Relaxed structures from a DFT study of Si on Zr's site in HfZrO4 (Cmmm)

They can include metastable forms and reference structures, such as a clean host or a free molecule. Learned potentials proposed many of the starting structures, and made any amorphous part.

A periodic cell (Hf12O48SiZr11), relaxed in HSE06:
72
Lattice="6.855 -6.8707 0 -6.855 -6.8707 0 0 0 -9.7154" pbc="T T T"
Hf -3.425 -10.215 -9.694
Hf -6.782 -6.869 -9.686
Hf -0.066 -6.868 -9.685
O 2.079 -6.867 -9.709
O 4.783 -6.866 -9.708
Hf -3.425 -3.517 -9.691
O -4.656 -6.871 -9.481
O -2.195 -6.868 -9.488
O -0.019 -12.4 -8.097
Zr 0.003 -10.302 -8.097
O 3.431 -9.037 -8.095
O -3.424 -8.781 -8.095
O 0.023 -8.204 -8.096
Si -3.43 -6.876 -8.094
Zr 3.428 -6.865 -8.1
O 0.024 -5.53 -8.097
O -3.426 -4.949 -8.096
O 3.43 -4.695 -8.097
Zr 0.003 -3.431 -8.097
O -0.022 -1.333 -8.096
O -4.654 -6.868 -6.71
O -2.195 -6.866 -6.709
O -1.332 -10.282 -6.478
O 1.336 -10.323 -6.477
Hf -3.425 -10.217 -6.495
Hf -6.787 -6.867 -6.508
Hf -0.069 -6.867 -6.507
O 2.081 -6.866 -6.486
O 4.78 -6.864 -6.486
Hf -3.425 -3.521 -6.503
O -1.331 -3.455 -6.476
O 1.337 -3.409 -6.478
O 0.068 -12.417 -4.874
Zr 0.002 -10.302 -4.863
O 3.431 -8.994 -4.888
O -0.062 -8.188 -4.874
Zr -3.426 -6.867 -4.909
Zr 3.43 -6.868 -4.88
O -0.062 -5.545 -4.873
O 3.43 -4.739 -4.89
Zr 0.003 -3.431 -4.862
O 0.065 -1.317 -4.873
O -3.424 -8.948 -4.843
O -3.426 -4.785 -4.844
O -1.329 -10.341 -3.238
O 1.334 -10.264 -3.238
Hf 3.43 -10.27 -3.24
Hf -6.833 -6.867 -3.238
O -4.736 -6.866 -3.24
O -2.114 -6.866 -3.237
Hf -0.012 -6.867 -3.241
O 2.089 -6.867 -3.237
O 4.772 -6.865 -3.238
O 1.335 -3.469 -3.239
Hf 3.43 -3.462 -3.238
O -1.329 -3.395 -3.238
O 0.068 -12.416 -1.603
Zr 0.003 -10.302 -1.614
O 3.431 -8.994 -1.59
O -3.425 -8.949 -1.635
O -0.062 -8.187 -1.605
Zr -3.42 -6.866 -1.565
Zr 3.432 -6.866 -1.594
O -0.062 -5.547 -1.604
O -3.427 -4.785 -1.633
O 3.43 -4.737 -1.588
Zr 0.005 -3.432 -1.615
O 0.066 -1.318 -1.605
O -1.333 -10.279 0
O 1.337 -10.323 -0.001
O -1.331 -3.454 -0.002
O 1.337 -3.407 0

A periodic cell (Hf12O48SiZr11, charge -1, net moment 1 μB), relaxed in HSE06:
72
Lattice="6.855 -6.8707 0 -6.855 -6.8707 0 0 0 -9.7154" pbc="T T T"
Hf -3.426 -10.223 -9.704
Hf -6.753 -6.867 -9.696
Hf -0.112 -6.867 -9.703
O 2.071 -6.864 -9.711
O 4.787 -6.864 -9.714
Hf -3.426 -3.52 -9.695
O -2.203 -6.875 -9.466
O -4.653 -6.874 -9.446
O -0.018 -12.399 -8.101
Zr 0.003 -10.302 -8.104
O 3.429 -9.022 -8.102
O -3.427 -8.814 -8.102
O 0.022 -8.205 -8.103
Si -3.427 -6.91 -8.102
Zr 3.428 -6.87 -8.108
O 0.019 -5.528 -8.103
O -3.427 -4.895 -8.103
O 3.429 -4.701 -8.101
Zr -0.001 -3.432 -8.103
O -0.022 -1.335 -8.101
O -2.2 -6.874 -6.756
O -4.651 -6.874 -6.738
O -1.333 -10.281 -6.487
O 1.331 -10.322 -6.48
Hf -3.429 -10.222 -6.499
Hf -6.742 -6.867 -6.503
Hf -0.096 -6.867 -6.508
O 2.073 -6.865 -6.492
O 4.78 -6.865 -6.495
Hf -3.429 -3.521 -6.511
O -1.332 -3.449 -6.485
O 1.333 -3.407 -6.482
O 0.035 -12.408 -4.883
Zr -0.004 -10.302 -4.868
O 3.428 -8.987 -4.889
O -0.043 -8.197 -4.881
Zr -3.391 -6.866 -4.891
Zr 3.434 -6.872 -4.885
O -0.045 -5.534 -4.883
O 3.428 -4.744 -4.894
Zr -0.005 -3.429 -4.868
O 0.032 -1.324 -4.88
O -3.41 -8.969 -4.847
O -3.41 -4.764 -4.849
O -4.8 -6.867 -3.281
O -1.331 -10.334 -3.239
O 1.331 -10.272 -3.249
Hf 3.427 -10.268 -3.242
Hf -6.832 -6.865 -3.241
O -2.053 -6.867 -3.209
Hf -0.021 -6.865 -3.247
O 2.095 -6.863 -3.244
O 4.762 -6.863 -3.242
O 1.331 -3.462 -3.248
Hf 3.427 -3.463 -3.245
O -1.33 -3.401 -3.24
O 0.046 -12.405 -1.605
Zr 0.008 -10.298 -1.619
O -3.444 -8.969 -1.642
O 3.429 -8.986 -1.599
O -0.033 -8.195 -1.609
Zr -3.461 -6.866 -1.6
Zr 3.42 -6.871 -1.598
O -0.035 -5.537 -1.607
O -3.443 -4.766 -1.639
O 3.429 -4.743 -1.595
Zr 0.006 -3.432 -1.62
O 0.044 -1.327 -1.607
O -1.333 -10.278 -0.007
O 1.334 -10.32 -0.004
O -1.331 -3.451 -0.009
O 1.335 -3.41 -0.002

A periodic cell (Hf12O48SiZr11, charge -2), relaxed in HSE06:
72
Lattice="6.855 -6.8707 0 -6.855 -6.8707 0 0 0 -9.7154" pbc="T T T"
O -1.339 -10.275 -9.714
Hf 3.422 -10.309 -9.683
Hf -3.434 -10.231 -9.699
O 1.328 -3.406 -9.712
O 0.021 -12.416 -8.104
Zr 0.008 -10.316 -8.103
O 3.423 -8.89 -8.106
O 0.018 -8.212 -8.111
Zr 3.423 -6.837 -8.122
O -0.031 -5.545 -8.104
O 3.423 -4.727 -8.104
O -3.433 -4.581 -8.095
Zr -0.021 -3.445 -8.104
O -0.029 -1.342 -8.11
O -3.434 -8.952 -8.003
Si -3.432 -7.159 -7.775
O -1.336 -10.321 -6.484
O 1.321 -10.276 -6.478
Hf 3.423 -10.296 -6.52
O -4.722 -7.028 -6.471
O -2.136 -7.027 -6.465
Hf -6.821 -6.894 -6.503
Hf -0.042 -6.894 -6.503
O 2.072 -6.846 -6.489
O 4.774 -6.846 -6.487
O -1.331 -3.405 -6.478
O 1.324 -3.45 -6.482
Hf 3.422 -3.457 -6.438
O 0.025 -12.412 -4.902
Zr -0.001 -10.307 -4.869
O 0.029 -8.208 -4.867
Zr 3.424 -6.882 -4.87
O -0.032 -5.542 -4.9
O -3.429 -4.758 -4.883
Zr -0.01 -3.437 -4.867
O -0.037 -1.337 -4.868
O -3.429 -9.003 -4.832
O 3.422 -8.951 -4.833
Zr -3.426 -6.868 -4.826
O 3.422 -4.773 -4.846
O -1.337 -10.302 -3.253
O 1.328 -10.338 -3.256
Hf -6.844 -6.859 -3.252
O -4.79 -6.873 -3.273
O -2.073 -6.874 -3.263
Hf -0.021 -6.859 -3.251
O 2.09 -6.824 -3.267
O 4.758 -6.824 -3.266
O -1.338 -3.467 -3.252
O 1.327 -3.431 -3.255
Hf 3.422 -10.301 -3.239
Hf 3.422 -3.442 -3.215
O -0.066 -12.39 -1.65
O 3.422 -8.944 -1.663
O 0.105 -8.217 -1.677
O 0.064 -5.518 -1.651
O -0.109 -1.345 -1.678
Zr -0.003 -10.3 -1.63
O -3.436 -8.995 -1.642
Zr 3.422 -6.864 -1.635
O -3.438 -4.727 -1.621
O 3.422 -4.739 -1.578
Zr -0.004 -3.428 -1.63
Zr -3.439 -6.846 -1.531
O -4.918 -6.959 -0.264
O -1.944 -6.954 -0.281
O 1.317 -10.297 -0.015
Hf -6.842 -6.88 -0.029
Hf -0.021 -6.878 -0.031
O 2.11 -6.846 -0.018
O 4.738 -6.846 -0.021
O -1.328 -3.429 -0.018

A periodic cell (Hf12O48SiZr11, charge +1, net moment 1 μB), relaxed in HSE06:
72
Lattice="6.855 -6.8707 0 -6.855 -6.8707 0 0 0 -9.7154" pbc="T T T"
O 1.358 -10.344 -9.7
Hf -3.424 -10.228 -9.712
Hf -6.794 -6.877 -9.687
Hf -0.054 -6.877 -9.687
O 2.086 -6.863 -9.713
O 4.775 -6.863 -9.713
O -1.351 -3.472 -9.7
O -4.647 -6.89 -9.462
O -2.203 -6.89 -9.463
O -0.018 -12.41 -8.097
Zr -0.007 -10.31 -8.096
O 3.431 -9.023 -8.098
O -3.424 -8.819 -8.097
O 0.032 -8.214 -8.098
Si -3.425 -7.022 -8.097
Zr 3.43 -6.829 -8.095
O 0.025 -5.539 -8.098
O -3.424 -5.06 -8.097
O 3.431 -4.691 -8.098
Zr 0.014 -3.439 -8.097
O -0.026 -1.343 -8.097
O -4.645 -6.89 -6.734
O -2.202 -6.89 -6.732
O -1.33 -10.288 -6.474
O 1.358 -10.343 -6.495
Hf -3.424 -10.228 -6.482
Hf -6.794 -6.877 -6.506
Hf -0.055 -6.877 -6.508
O 2.085 -6.863 -6.481
O 4.777 -6.863 -6.481
O -1.352 -3.473 -6.495
O 1.337 -3.418 -6.474
Hf 3.431 -10.228 -6.417
O 0.078 -12.424 -4.877
Zr 0.003 -10.314 -4.862
O 3.431 -8.966 -4.859
O -3.424 -8.932 -4.852
O -0.053 -8.2 -4.875
Zr -3.425 -6.85 -4.912
Zr 3.431 -6.807 -4.872
O -0.072 -5.554 -4.877
O -3.425 -4.76 -4.865
O 3.431 -4.719 -4.877
Zr 0.004 -3.444 -4.862
O 0.059 -1.33 -4.875
Hf -3.424 -10.283 -3.24
O -1.325 -10.34 -3.24
O 1.341 -10.274 -3.24
Hf -6.832 -6.878 -3.241
O -4.731 -6.855 -3.239
O -2.118 -6.855 -3.24
Hf -0.016 -6.878 -3.24
O 2.089 -6.843 -3.24
O 4.772 -6.843 -3.24
O 1.331 -3.469 -3.24
Hf -3.424 -3.444 -3.24
O -1.334 -3.404 -3.24
O 0.077 -12.425 -1.602
Zr 0.003 -10.315 -1.619
O 3.431 -8.966 -1.621
O -3.424 -8.932 -1.627
O -0.052 -8.2 -1.603
Zr -3.424 -6.85 -1.566
Zr 3.431 -6.807 -1.609
O -0.072 -5.554 -1.602
O -3.424 -4.76 -1.614
O 3.431 -4.718 -1.601
Zr 0.003 -3.444 -1.618
O 0.059 -1.329 -1.604
Hf 3.431 -10.229 -0.062
O -1.33 -10.289 -0.005
O 1.336 -3.418 -0.005

A periodic cell (Hf12O48SiZr11, charge +4), relaxed in HSE06:
72
Lattice="6.855 -6.8707 0 -6.855 -6.8707 0 0 0 -9.7154" pbc="T T T"
O -1.373 -10.28 -9.686
Hf 3.432 -10.262 -9.714
Hf 0.267 -6.883 -9.704
O -1.341 -3.409 -9.696
O -4.075 -8.089 -9.044
O -2.875 -7.322 -8.896
O 0.032 -12.415 -8.13
Zr -0.001 -10.293 -8.097
O 3.456 -8.965 -8.079
O -0.005 -8.173 -8.108
Zr 3.511 -6.871 -8.061
O -0.054 -5.555 -8.148
O 3.457 -4.679 -8.117
Zr -0.002 -3.431 -8.098
O -0.004 -1.319 -8.098
O -3.345 -4.813 -8.039
Si -3.26 -6.331 -7.545
O -4.571 -6.812 -6.712
O -1.357 -10.274 -6.48
O 1.36 -10.274 -6.499
Hf -6.827 -6.851 -6.51
Hf 0.047 -6.85 -6.481
O 2.131 -6.835 -6.509
O -2.101 -6.688 -6.466
O 1.399 -3.421 -6.525
Hf 3.446 -10.213 -6.406
O 4.802 -6.849 -6.441
O -1.312 -3.413 -6.448
Hf 3.444 -3.654 -6.34
O 0.124 -12.412 -4.885
Zr 0.051 -10.293 -4.855
O -3.444 -9.001 -4.912
O 0.016 -8.173 -4.871
O 0.081 -5.533 -4.856
O -3.489 -4.802 -4.877
Zr 0.052 -3.42 -4.857
O 0.182 -1.293 -4.881
O 3.427 -9.002 -4.787
Zr -3.511 -6.924 -4.82
Zr 3.387 -6.941 -4.844
O 3.421 -4.823 -4.804
O -1.316 -10.34 -3.27
O -2.103 -6.886 -3.338
O 4.782 -6.871 -3.294
O -1.33 -3.469 -3.279
Hf -0.012 -13.727 -3.247
Hf -3.406 -10.269 -3.241
O 1.35 -10.295 -3.198
Hf 0.034 -6.851 -3.245
O 2.112 -6.906 -3.193
Hf -3.417 -3.543 -3.222
O 1.359 -3.434 -3.197
O -4.696 -6.889 -3.14
Zr 3.525 -6.961 -1.673
Zr -3.324 -6.898 -1.736
O 3.452 -4.809 -1.67
O -0.12 -1.33 -1.663
O 0.06 -12.427 -1.593
Zr -0.018 -10.302 -1.614
O -3.283 -8.988 -1.649
O 3.461 -9.028 -1.619
O -0.111 -8.172 -1.576
O -0.14 -5.579 -1.562
Zr -0.039 -3.424 -1.624
O -3.363 -4.859 -1.521
O -4.825 -7.282 -0.176
Hf 3.42 -3.593 -0.152
O 1.347 -10.279 -0.001
O 2.193 -6.855 -0.011
O 4.754 -6.857 0
Hf 6.756 -6.889 -0.005
O 1.356 -3.433 -0.02

A periodic cell (Hf12O48SiZr11, charge +3, net moment 1 μB), relaxed in HSE06:
72
Lattice="6.855 -6.8707 0 -6.855 -6.8707 0 0 0 -9.7154" pbc="T T T"
O -1.376 -10.262 -9.692
O 1.333 -10.299 -9.712
Hf 3.422 -10.3 -9.713
Hf 0.103 -6.88 -9.694
O 4.752 -6.889 -9.712
Hf 6.74 -6.923 -9.695
O -1.343 -3.432 -9.705
O -4.557 -7.107 -9.388
O -2.187 -6.728 -9.385
O -3.759 -8.134 -8.725
O 0.011 -12.421 -8.139
Zr -0.004 -10.311 -8.095
O 3.426 -9.008 -8.075
O 0.014 -8.201 -8.1
Zr 3.427 -6.903 -8.061
O 0.042 -5.539 -8.103
O -3.424 -4.89 -8.098
O 3.425 -4.678 -8.111
Zr 0 -3.44 -8.092
O -0.018 -1.335 -8.076
Si -3.341 -6.556 -7.923
O -2.186 -6.855 -6.709
O -4.617 -6.767 -6.709
O -1.378 -10.29 -6.491
O 1.331 -10.323 -6.477
Hf -0.015 -6.864 -6.497
O 2.105 -6.86 -6.473
Hf -6.796 -6.844 -6.506
O 4.78 -6.843 -6.473
O -1.336 -3.456 -6.473
O 1.375 -3.418 -6.49
Hf -3.432 -3.469 -6.449
Hf 3.422 -3.666 -6.323
O 0.067 -12.417 -4.863
Zr 0.003 -10.299 -4.855
O -3.435 -9.012 -4.904
O -0.051 -8.19 -4.881
Zr 3.452 -6.978 -4.854
Zr -3.466 -6.911 -4.942
O -0.026 -5.547 -4.872
O -3.428 -4.821 -4.857
Zr 0.001 -3.425 -4.859
O 0.106 -1.306 -4.883
O 3.427 -9.037 -4.848
O 3.424 -4.833 -4.784
O -2.105 -6.893 -3.29
Hf 0.022 -6.871 -3.252
Hf -3.432 -10.268 -3.222
O -1.341 -10.339 -3.236
O 1.329 -10.294 -3.224
Hf -6.834 -6.867 -3.237
O -4.7 -6.893 -3.233
O 2.102 -6.917 -3.232
O 4.784 -6.907 -3.237
Hf -3.435 -3.506 -3.231
O 1.338 -3.459 -3.23
O -1.341 -3.43 -3.245
Zr -3.345 -6.887 -1.731
Zr 3.435 -6.94 -1.651
O 0.09 -12.443 -1.568
Zr -0.008 -10.311 -1.608
O -3.407 -8.962 -1.63
O 3.435 -9.02 -1.614
O -0.083 -8.188 -1.596
O -0.077 -5.564 -1.598
O -3.433 -4.833 -1.567
O 3.427 -4.78 -1.625
Zr -0.018 -3.444 -1.619
O 0.049 -1.33 -1.61
Hf 3.406 -3.528 -0.106
O 2.12 -6.872 -0.002
O 1.343 -3.421 -0.002

A periodic cell (Hf12O48SiZr11, charge +2), relaxed in DD-RSH-CAM:
72
Lattice="6.855 -6.8707 0 -6.855 -6.8707 0 0 0 -9.7154" pbc="T T T"
O -1.367 -10.253 -9.69
O 1.326 -10.311 -9.71
O 2.095 -6.861 -9.711
O 4.735 -6.886 -9.704
Hf 6.719 -6.913 -9.69
Hf -0.037 -6.843 -9.685
O -1.337 -3.436 -9.704
O -2.146 -6.686 -9.49
O -4.522 -7.165 -9.322
O -3.824 -8.246 -8.61
O 0.005 -12.416 -8.136
Zr -0.004 -10.297 -8.095
O 3.414 -9.027 -8.08
O 0.031 -8.192 -8.096
Zr 3.375 -6.911 -8.069
O 0.071 -5.527 -8.078
O -3.43 -4.916 -8.105
O 3.414 -4.644 -8.101
Zr 0.008 -3.436 -8.09
O -0.031 -1.329 -8.077
Si -3.271 -6.61 -8.032
O -2.169 -6.857 -6.756
O -4.599 -6.762 -6.677
O -1.372 -10.289 -6.487
O 1.323 -10.33 -6.472
Hf -0.019 -6.862 -6.494
O 2.111 -6.862 -6.456
Hf -6.756 -6.839 -6.511
O 4.776 -6.841 -6.493
Hf -3.435 -3.506 -6.465
O -1.334 -3.46 -6.479
O 1.358 -3.415 -6.47
Hf 3.416 -3.64 -6.314
O 0.059 -12.417 -4.86
Zr -0.008 -10.301 -4.851
O -3.426 -9.003 -4.89
O 3.433 -9.037 -4.869
O -0.048 -8.192 -4.88
Zr 3.511 -6.977 -4.854
Zr -3.485 -6.898 -4.933
O -0.031 -5.543 -4.869
Zr -0.014 -3.421 -4.856
O 0.082 -1.299 -4.879
O -3.417 -4.81 -4.848
O 3.43 -4.819 -4.786
O -2.086 -6.88 -3.264
Hf 0.032 -6.871 -3.254
Hf -3.434 -10.26 -3.207
O -1.34 -10.33 -3.229
O 1.319 -10.285 -3.229
Hf -6.793 -6.863 -3.223
O -4.682 -6.884 -3.231
O 2.116 -6.914 -3.245
O 4.783 -6.901 -3.214
Hf -3.44 -3.478 -3.23
O -1.342 -3.42 -3.24
O 1.33 -3.44 -3.235
O 0.068 -12.433 -1.562
Zr -0.009 -10.299 -1.605
O 3.426 -9.012 -1.602
O -3.404 -8.944 -1.632
O -0.077 -8.179 -1.597
Zr -3.233 -6.868 -1.641
Zr 3.392 -6.914 -1.63
O -0.041 -5.549 -1.626
O -3.459 -4.811 -1.598
O 3.414 -4.741 -1.601
Zr -0.017 -3.44 -1.62
O 0.044 -1.323 -1.597
Hf 3.394 -3.46 -0.071
Hf -3.427 -3.459 -0.002
O 1.326 -3.424 -0.01

A periodic cell (Hf12O48SiZr11), relaxed in DD-RSH-CAM:
72
Lattice="6.855 -6.8707 0 -6.855 -6.8707 0 0 0 -9.7154" pbc="T T T"
Hf -3.425 -10.215 -9.696
Hf -6.783 -6.869 -9.683
Hf -0.064 -6.868 -9.682
O 2.086 -6.867 -9.709
O 4.776 -6.866 -9.709
Hf -3.425 -3.517 -9.693
O -4.65 -6.87 -9.479
O -2.201 -6.868 -9.487
O -0.019 -12.401 -8.097
Zr 0.003 -10.302 -8.097
O 3.431 -9.042 -8.095
O -3.424 -8.784 -8.096
O 0.023 -8.202 -8.096
Si -3.43 -6.876 -8.094
Zr 3.428 -6.865 -8.101
O 0.024 -5.531 -8.097
O -3.426 -4.946 -8.096
O 3.43 -4.69 -8.097
Zr 0.003 -3.431 -8.097
O -0.022 -1.332 -8.096
O -4.648 -6.868 -6.712
O -2.201 -6.866 -6.711
O -1.327 -10.28 -6.478
O 1.332 -10.326 -6.477
Hf -3.425 -10.217 -6.494
Hf -6.789 -6.867 -6.512
Hf -0.067 -6.867 -6.51
O 2.088 -6.866 -6.486
O 4.773 -6.865 -6.485
Hf -3.425 -3.52 -6.501
O -1.326 -3.457 -6.476
O 1.332 -3.407 -6.478
O 0.066 -12.42 -4.875
Zr 0.002 -10.302 -4.864
O 3.431 -8.998 -4.884
O -0.06 -8.185 -4.875
Zr -3.426 -6.867 -4.909
Zr 3.43 -6.868 -4.88
O -0.06 -5.548 -4.875
O 3.43 -4.735 -4.886
Zr 0.003 -3.431 -4.863
O 0.063 -1.314 -4.874
O -3.424 -8.948 -4.846
O -3.426 -4.786 -4.847
O -1.324 -10.338 -3.238
O 1.329 -10.267 -3.238
Hf 3.43 -10.277 -3.24
Hf -6.833 -6.867 -3.238
O -4.733 -6.866 -3.24
O -2.118 -6.866 -3.236
Hf -0.012 -6.866 -3.241
O 2.094 -6.867 -3.237
O 4.766 -6.866 -3.238
O 1.33 -3.466 -3.239
Hf 3.43 -3.455 -3.238
O -1.324 -3.397 -3.238
O 0.066 -12.419 -1.602
Zr 0.002 -10.302 -1.613
O 3.431 -8.999 -1.594
O -3.425 -8.949 -1.632
O -0.06 -8.184 -1.604
Zr -3.42 -6.867 -1.566
Zr 3.432 -6.866 -1.594
O -0.06 -5.55 -1.603
O -3.426 -4.785 -1.63
O 3.43 -4.733 -1.592
Zr 0.005 -3.432 -1.614
O 0.064 -1.315 -1.603
O -1.328 -10.277 0
O 1.332 -10.325 -0.001
O -1.327 -3.456 -0.002
O 1.332 -3.405 0

A periodic cell (Hf12O48SiZr11, charge -1, net moment 1 μB), relaxed in DD-RSH-CAM:
72
Lattice="6.855 -6.8707 0 -6.855 -6.8707 0 0 0 -9.7154" pbc="T T T"
Hf -3.426 -10.223 -9.705
Hf -6.752 -6.868 -9.693
Hf -0.111 -6.867 -9.696
O 2.083 -6.865 -9.71
O 4.777 -6.865 -9.709
Hf -3.426 -3.519 -9.693
O -4.646 -6.875 -9.441
O -2.204 -6.875 -9.448
O -0.018 -12.4 -8.102
Zr 0.001 -10.303 -8.101
O 3.428 -9.025 -8.103
O -3.427 -8.821 -8.101
O 0.023 -8.205 -8.103
Si -3.427 -6.915 -8.102
Zr 3.429 -6.868 -8.097
O 0.02 -5.529 -8.103
O -3.427 -4.883 -8.101
O 3.428 -4.695 -8.103
Zr -0.001 -3.432 -8.102
O -0.022 -1.334 -8.102
O -4.649 -6.875 -6.753
O -2.209 -6.875 -6.76
O -1.328 -10.274 -6.485
O 1.328 -10.329 -6.481
Hf -3.427 -10.226 -6.5
Hf -6.745 -6.867 -6.509
Hf -0.1 -6.867 -6.513
O 2.074 -6.865 -6.493
O 4.776 -6.865 -6.493
Hf -3.427 -3.517 -6.51
O -1.326 -3.456 -6.484
O 1.329 -3.401 -6.483
O 0.037 -12.411 -4.885
Zr -0.003 -10.303 -4.869
O 3.427 -8.989 -4.886
O -0.038 -8.194 -4.885
Zr -3.418 -6.866 -4.886
Zr 3.433 -6.87 -4.894
O -0.041 -5.539 -4.887
O -3.418 -4.764 -4.851
O 3.427 -4.739 -4.891
Zr -0.004 -3.43 -4.869
O 0.034 -1.322 -4.883
O -3.418 -8.97 -4.848
O -4.807 -6.867 -3.262
O -1.325 -10.329 -3.243
O 1.326 -10.276 -3.247
Hf 3.428 -10.267 -3.246
Hf -6.836 -6.865 -3.242
O -2.047 -6.866 -3.232
Hf -0.018 -6.865 -3.248
O 2.103 -6.864 -3.245
O 4.753 -6.863 -3.247
O 1.327 -3.458 -3.247
Hf 3.429 -3.464 -3.244
O -1.325 -3.406 -3.242
O 0.041 -12.409 -1.603
Zr 0.004 -10.301 -1.621
O -3.436 -8.97 -1.641
O 3.428 -8.99 -1.603
O -0.031 -8.192 -1.606
Zr -3.436 -6.865 -1.602
Zr 3.425 -6.87 -1.599
O -0.034 -5.54 -1.604
O -3.436 -4.762 -1.639
O 3.428 -4.739 -1.597
Zr 0.004 -3.431 -1.621
O 0.039 -1.323 -1.605
O -1.327 -10.272 -0.006
O 1.327 -10.326 -0.005
O -1.326 -3.458 -0.008
O 1.329 -3.404 -0.003

A periodic cell (Hf12O48SiZr11, charge -2), relaxed in DD-RSH-CAM:
72
Lattice="6.855 -6.8707 0 -6.855 -6.8707 0 0 0 -9.7154" pbc="T T T"
O -1.336 -10.272 -9.713
Hf 3.423 -10.292 -9.685
Hf -3.433 -10.242 -9.701
O 1.325 -3.403 -9.711
O 0.02 -12.418 -8.102
Zr 0.009 -10.318 -8.106
O 3.423 -8.875 -8.103
O 0.009 -8.21 -8.109
Zr 3.422 -6.833 -8.12
O -0.029 -5.548 -8.102
O 3.424 -4.726 -8.101
O -3.433 -4.539 -8.094
Zr -0.019 -3.448 -8.103
O -0.021 -1.339 -8.11
O -3.434 -8.978 -7.984
Si -3.431 -7.186 -7.75
O -1.328 -10.325 -6.479
O 1.314 -10.274 -6.479
Hf 3.422 -10.281 -6.518
Hf -6.829 -6.894 -6.502
Hf -0.035 -6.893 -6.501
O 2.075 -6.847 -6.487
O 4.772 -6.847 -6.487
O 1.321 -3.457 -6.48
O -1.325 -3.407 -6.477
O -4.72 -7.045 -6.445
O -2.139 -7.044 -6.439
Hf 3.423 -3.473 -6.425
O 0.02 -12.415 -4.901
Zr 0.001 -10.308 -4.865
O 0.03 -8.208 -4.868
Zr 3.422 -6.883 -4.875
O -0.028 -5.544 -4.898
O -3.432 -4.754 -4.888
Zr -0.009 -3.438 -4.866
O -0.038 -1.338 -4.869
O -3.432 -9.012 -4.827
O 3.424 -8.95 -4.829
Zr -3.428 -6.871 -4.81
O 3.424 -4.775 -4.832
Hf 0.005 -13.732 -3.254
O -1.333 -10.297 -3.253
O 1.326 -10.34 -3.254
O -4.793 -6.871 -3.276
O -2.072 -6.87 -3.274
Hf -0.014 -6.862 -3.251
O 2.099 -6.829 -3.266
O 4.746 -6.828 -3.268
O -1.335 -3.469 -3.254
O 1.324 -3.425 -3.253
Hf 3.423 -10.305 -3.241
Hf 3.423 -3.437 -3.208
O -0.079 -12.389 -1.658
O 3.421 -8.942 -1.67
O 0.108 -8.218 -1.681
O 0.074 -5.518 -1.657
O -0.116 -1.347 -1.682
Zr -0.004 -10.299 -1.632
O -3.433 -8.996 -1.631
Zr 3.423 -6.861 -1.63
O -3.433 -4.716 -1.617
O 3.421 -4.737 -1.578
Zr -0.006 -3.43 -1.632
Zr -3.435 -6.837 -1.538
O -4.95 -6.948 -0.332
O -1.914 -6.944 -0.342
O 1.311 -10.297 -0.017
Hf -0.01 -6.876 -0.034
O 4.726 -6.85 -0.019
O 2.119 -6.85 -0.02
O -1.32 -3.427 -0.016
Hf -0.001 -0.005 -0.034

A periodic cell (Hf12O48SiZr11, charge +1, net moment 1 μB), relaxed in DD-RSH-CAM:
72
Lattice="6.855 -6.8707 0 -6.855 -6.8707 0 0 0 -9.7154" pbc="T T T"
O 1.353 -10.331 -9.703
Hf -3.424 -10.233 -9.713
Hf -6.787 -6.881 -9.687
Hf -0.061 -6.881 -9.687
O 2.09 -6.862 -9.714
O 4.771 -6.862 -9.714
O -1.347 -3.46 -9.703
O -4.64 -6.914 -9.458
O -2.21 -6.914 -9.458
O -0.009 -12.413 -8.097
Zr -0.003 -10.309 -8.097
O 3.431 -9.021 -8.097
O -3.424 -8.821 -8.097
O 0.038 -8.212 -8.097
Si -3.425 -7.055 -8.097
Zr 3.43 -6.82 -8.096
O 0.015 -5.542 -8.097
O -3.424 -5.03 -8.097
O 3.431 -4.691 -8.098
Zr 0.009 -3.438 -8.097
O -0.031 -1.341 -8.097
O -4.639 -6.914 -6.737
O -2.209 -6.914 -6.736
O -1.326 -10.288 -6.476
O 1.353 -10.331 -6.491
Hf -3.424 -10.233 -6.481
Hf -6.787 -6.881 -6.507
Hf -0.062 -6.881 -6.508
O 2.089 -6.862 -6.48
O 4.773 -6.863 -6.481
O -1.347 -3.46 -6.491
O 1.332 -3.418 -6.476
Hf 3.431 -10.212 -6.41
O 0.077 -12.425 -4.881
Zr 0.003 -10.312 -4.861
O -3.424 -8.935 -4.856
O -0.05 -8.196 -4.872
Zr -3.424 -6.851 -4.922
Zr 3.43 -6.804 -4.869
O -0.07 -5.555 -4.881
O -3.424 -4.759 -4.874
O 3.431 -4.714 -4.875
Zr 0.004 -3.442 -4.861
O 0.057 -1.325 -4.872
O 3.431 -8.97 -4.849
Hf -3.424 -10.274 -3.24
O -1.322 -10.332 -3.24
O 1.337 -10.287 -3.24
Hf -6.828 -6.875 -3.24
O -4.724 -6.853 -3.239
O -2.125 -6.853 -3.24
Hf -0.02 -6.875 -3.24
O 2.093 -6.835 -3.24
O 4.768 -6.835 -3.24
Hf -3.424 -3.463 -3.24
O 1.329 -3.461 -3.24
O -1.331 -3.417 -3.24
O 0.076 -12.426 -1.598
Zr 0.003 -10.313 -1.618
O 3.431 -8.97 -1.63
O -3.424 -8.935 -1.623
O -0.05 -8.196 -1.607
Zr -3.424 -6.851 -1.556
Zr 3.431 -6.804 -1.612
O -0.07 -5.555 -1.598
O -3.424 -4.759 -1.605
O 3.431 -4.714 -1.604
Zr 0.003 -3.442 -1.618
O 0.057 -1.325 -1.607
Hf 3.431 -10.212 -0.069
O -1.325 -10.289 -0.003
O 1.332 -3.417 -0.002
